Hexagonal HfZrVRe3 from first principles

This crystal was modelled from Hf2VRe3 (P63/mmc; itself made from Zr2VRe3 by substitution) by replacing 50% of the Hf by Zr in an ordered pattern.

Method
PBE: plane-wave DFT (Quantum ESPRESSO), gave the structure
SevenNet-l3i5: machine-learned potential, relaxed for itself

Computing times, on virtual CPUs of a shared server
Method | k-points | One run
PBE (Quantum ESPRESSO) | 7×7×4 | 2 min on 8 CPUs
TPSS (VASP) | 7×7×4 | not given
SevenNet-l3i5 | n/a | under 1 s on 1 CPU
One run is the wall time to compute the 12-atom cell from scratch, at fixed geometry with those k-points, plus any analysis of its bands, orbitals and charges, which differs between methods.

The density of states is a broadened average over interpolated bands, and can be 20% or more from the value at the Fermi level itself.

Structure
The crystal is hexagonal (P63mc). Its primitive cell in POSCAR format:
HfZrVRe3
1.0
5.2998 0 0
-2.6499 4.5898 0
0 0 8.4738
V Hf Zr Re
2 2 2 6
Direct
0 0 0
0 0 0.5
0.6667 0.3333 0.9378
0.3333 0.6667 0.4378
0.3333 0.6667 0.0624
0.6667 0.3333 0.5624
0.1692 0.3383 0.7499
0.6617 0.8308 0.7499
0.1692 0.8308 0.7499
0.8308 0.6617 0.2499
0.3383 0.1692 0.2499
0.8308 0.1692 0.2499

Properties
Formation energy (eV/atom): PBE gives −0.400, SevenNet-l3i5 gives −0.402
Volume per atom (Å³): PBE gives 17.18, SevenNet-l3i5 gives 17.30
Bulk modulus (GPa): SevenNet-l3i5 gives 233
Density of states within 0.4 eV of E_F (states/eV per atom): PBE gives 0.79

It has no band gap in PBE, and the states at the Fermi level are mainly Re d and V d.

Stability
At 0 K, SevenNet-l3i5 finds no imaginary vibration in a supercell of 48 atoms.